Mg2ScZn6 (P6/mmm)

This crystal was modelled from Mg2TiZn6 (P6/mmm) by replacing Ti by Sc.

How was it computed?
Structure relaxed by r2SCAN in a DFT program. Relaxed separately: the hybrid HSE06, PBEsol and the machine-learned potential SevenNet-l3i5.

Computing times, on virtual CPUs of a shared AMD EPYC server
Method | k-points | One run
r2SCAN | 5×5×12 | 39 s on 1 CPU
PBEsol | 5×5×12 | 21 s on 1 CPU
r2SCAN+D3(BJ)-ATM | 5×5×12 | 24 s on 1 CPU
HSE06 | 5×5×11 | 37 s on 6 CPUs
SevenNet-l3i5 | n/a | under 1 s on 1 CPU
One run is the wall time to compute the 9-atom cell from scratch, at fixed geometry with those k-points, plus any analysis of its bands, orbitals and charges, which differs between methods.

A machine-learned potential finds that this structure, once disturbed, distorts and gains at least 6 meV per atom. HSE06 tends to make a metal's bands too wide and its moments too large, so a GGA is often nearer to measurement. The density of states is a broadened average over interpolated bands, and can be 20% or more from the value at the Fermi level itself.

Where are the atoms?
The crystal is hexagonal (P6/mmm). Its primitive cell in POSCAR format:
Mg2ScZn6
1.0
7.547 0 0
-3.7735 6.5359 0
0 0 3.0439
Mg Sc Zn
2 1 6
Direct
0.3333 0.6667 0
0.6667 0.3333 0
0 0 0
0.3339 0 0.5
0.6661 0 0.5
0.3339 0.3339 0.5
0.6661 0.6661 0.5
0 0.3339 0.5
0 0.6661 0.5

What does the calculation predict?
Property | r2SCAN | HSE06 | PBEsol | SevenNet-l3i5
Formation energy (eV/atom) | −0.191 | −0.167 | −0.177 | −0.197
Volume per atom (Å³) | 16.68 | 17.38 | 16.40 | 17.35
Bulk modulus (GPa) | n/a | n/a | 72 | 62
Density of states at E_F (states/eV per atom) | 0.46 | 0.41 | 0.50 | n/a
Shear modulus (GPa) | n/a | n/a | 36 | 18
Debye temperature from elasticity (K) | n/a | n/a | 335 | 245
Highest phonon at Γ (cm⁻¹) | n/a | n/a | 217 | 189

It has no band gap in r2SCAN, and the states at the Fermi level are mainly Sc d and Zn p. It has none in HSE06 either.

What is known of its stability?
At 0 K, PBEsol finds no imaginary vibration at the zone centre.